GaAl3P3Sb (R3m)

The starting structure is that of AlP (F-43m), with 1/4 of the P replaced by Sb and 1/4 of the Al replaced by Ga in one ordered arrangement.

Our DFT code relaxed the cell in HSE06, with our DFT code's soft PAW datasets, plane waves to 420 eV, Gaussian smearing of 0.02 eV. A copy was also relaxed with r2SCAN (our DFT code) and the hybrid HISS+SOC (our DFT code).

Computing times, on virtual CPUs of a shared Intel Xeon server
Method | k-points | One run
HSE06 (our DFT code) | 4×4×4 | 2.8 min on 1 CPU
r2SCAN (our DFT code) | 4×4×4 | 45 s on 1 CPU
TPSS (VASP) | 4×4×4 | not given
TASK (VASP) | 4×4×4 | not given
HISS+SOC (our DFT code) | 3×3×3 | 3.7 min on 6 CPUs
One run is the wall time to compute the 8-atom cell from scratch, at fixed geometry with those k-points, plus any analysis of its bands, orbitals and charges, which differs between methods. Semilocal runs correct the energies, forces and stresses of HISS+SOC (our DFT code) for a coarse k-mesh, and a single run's time leaves them out.

The formation energy's elemental references include orthorhombic P. HISS is a doubly range-separated hybrid on PBE, with exact exchange only at middle range.

Property | Method and value
Band gap (eV) | HSE06 gives 1.21, r2SCAN gives 0.90, HISS+SOC gives 1.40
Formation energy (eV/atom) | HSE06 gives −0.515, r2SCAN gives −0.517
Volume per atom (Å³) | HSE06 gives 22.47, r2SCAN gives 22.48, HISS+SOC gives 22.18
Bulk modulus (GPa) | HSE06 gives 79, r2SCAN gives 78, HISS+SOC gives 84

In HSE06 the gap is direct. PBEsol in our DFT code disagrees on the band gap, giving 0.48 eV. LDA in the program GPAW disagrees on the band gap, giving 0.51 eV.

At 0 K, PBEsol in our DFT code finds no imaginary vibration at the zone centre.

{"space_group": "R3m (No. 160, hexagonal axes)", "abc_angstrom": [7.984, 7.984, 9.768], "angles": [90, 90, 120], "sites": [["Al", "9b", 0.3517, 0.1758, 0.1628], ["P", "9b", 0.0001, 0.5, 0.2507], ["Ga", "3a", 0, 0, 0.5108], ["Sb", "3a", 0, 0, 0.2486]]}